Hexagonal DyCr6Ge6 from first principles

The starting structure is Materials Project mp-1105070.

VASP relaxed the atoms and the lattice in PBE, with PBE PAW potentials (Cr_pv, Ge_d, Dy_3), a 520 eV cutoff, Gaussian smearing of 0.1 eV and 6×6×3 k-points along the computed cell's own vectors. The spins are collinear and spin–orbit coupling is left out, so no moment has an orbital part. An atom's moment is the part within a sphere round it, so the atoms' moments needn't add up to the cell's.

Computing times, on virtual CPUs of a shared Intel Xeon server
Method | k-points | Work | Runs | Total CPU time
PBE (VASP) | 6×6×3 | 1 cell of 13 atoms, relaxed | 5 | 3.6 h
A total includes any relaxation, mostly from another method's geometry, and further runs for band edges, spin states, other properties or references, whose cells and meshes can differ.

The 4f electrons of Dy are frozen in the core, as in Dy³⁺, so no computed moment includes theirs. By Hund's rules the free ion has 10 μB, from spin and orbit together, and a crystal's field can lower that. The PBE formation energy is against the pure elements, each relaxed by the same method, and has no fitted corrections. In a test on known compounds, such values lay typically 0.05 eV per atom from measured enthalpies, and over 0.18 in one case of ten. It doesn't show whether the crystal is stable against other compounds.

The crystal is hexagonal (P6/mmm). Its 13-atom cell in extended XYZ format, in Å:
13
Lattice="5.1057 0 0 -2.5529 4.4217 0 0 0 8.3158" pbc="T T T"
Cr 1.276 2.211 6.235
Cr 2.553 0 6.235
Cr -1.276 2.211 6.235
Cr 1.276 2.211 2.081
Cr 2.553 0 2.081
Cr -1.276 2.211 2.081
Ge 2.553 1.474 0
Ge 0 2.948 0
Ge 2.553 1.474 4.158
Ge 0 2.948 4.158
Ge 0 0 5.439
Ge 0 0 2.877
Dy 0 0 0

Spin moments in μB, without the 4f electrons of Dy, in the same order of atoms:
PBE: 0.00 0.00 0.00 0.00 0.00 0.00 0.00 0.00 0.00 0.00 0.00 0.00 0.00

Net spin moment of the 13-atom cell, without the 4f electrons of Dy: PBE gives 0.00 μB
Formation energy: PBE gives −0.189 eV/atom
Volume: PBE gives 14.44 Å³ per atom

In PBE the state given has no atom with a moment of 0.1 μB or more, and no gap or one of under 0.1 eV. Its spins started with sizes of 3 μB on Cr. The crystal was first relaxed from a start with parallel spins, and two other patterns of signs were then tried at that geometry. Both ended with much the same moments as the first. An order that wasn't tried may lie lower. The relaxation kept the symmetry of the atoms and their starting spins. Any distortions of under 0.02 Å were then averaged out.

The measured lattice constant a is 5.1586 Å (Schobinger-Papamantellos et al., 1997; one of 2 reports), while PBE gives 5.106 Å. The measured lattice constant c is 8.2767 Å (Romaka et al., 2025; one of 2 reports), while PBE gives 8.316 Å.